Relaxed structures: TaSiCSn

A uniaxial stress strained TaSiCSn along [001]. Positive strain is tensile. Indices refer to the conventional cell of the ordered crystal (Pmm2). The atoms and the rest of the lattice relaxed, so that the only stress is the imposed one.

TaSiCSn (Pmm2), -0.5% uniaxial strain along [001], relaxed in PBE (VASP):
{"group": "Pmm2", "cell": {"a": 2.998, "b": 3.11, "c": 7.31}, "sites": [["C", "1a", 0, 0, 0.0284], ["Si", "1c", 0.5, 0, 0.1752], ["Sn", "1b", 0, 0.5, 0.8193], ["Ta", "1d", 0.5, 0.5, 0.4771]]}

TaSiCSn (Pmm2), -1% uniaxial strain along [001], relaxed in PBE (VASP):
{"group": "Pmm2", "cell": {"a": 3.001, "b": 3.119, "c": 7.273}, "sites": [["C", "1a", 0, 0, 0.0282], ["Si", "1c", 0.5, 0, 0.1752], ["Sn", "1b", 0, 0.5, 0.8195], ["Ta", "1d", 0.5, 0.5, 0.4771]]}

TaSiCSn (Pmm2), -1.5% uniaxial strain along [001], relaxed in PBE (VASP):
{"group": "Pmm2", "cell": {"a": 3.003, "b": 3.129, "c": 7.237}, "sites": [["C", "1a", 0, 0, 0.0281], ["Si", "1c", 0.5, 0, 0.1752], ["Sn", "1b", 0, 0.5, 0.8197], ["Ta", "1d", 0.5, 0.5, 0.4771]]}

TaSiCSn (Pmm2), -1.5% uniaxial strain along [001], other dimensions held, relaxed in PBE (VASP):
{"group": "Pmm2", "cell": {"a": 2.995, "b": 3.101, "c": 7.237}, "sites": [["C", "1a", 0, 0, 0.0283], ["Si", "1c", 0.5, 0, 0.1755], ["Sn", "1b", 0, 0.5, 0.8188], ["Ta", "1d", 0.5, 0.5, 0.4774]]}
